Relaxed structures: LaCoO3

In LaCoO3, a fraction x of the La atoms was replaced by Y. Every composition used one cell of 10 atoms with 2 of these sites, and the atoms and the lattice relaxed.

LaCoO3 (R-3c), relaxed in LDA (VASP):
{"group": "R-3c", "cell": {"a": 5.351, "c": 12.718}, "sites": [["Co", "6b", 0, 0, 0], ["La", "6a", 0, 0, 0.25], ["O", "18e", 0, 0.4448, 0.75]]}

YCoO3 (R-3c), relaxed in LDA (VASP):
{"group": "R-3c", "cell": {"a": 5.287, "c": 11.996}, "sites": [["Co", "6b", 0, 0, 0], ["O", "18e", 0, 0.4137, 0.75], ["Y", "6a", 0, 0, 0.25]]}
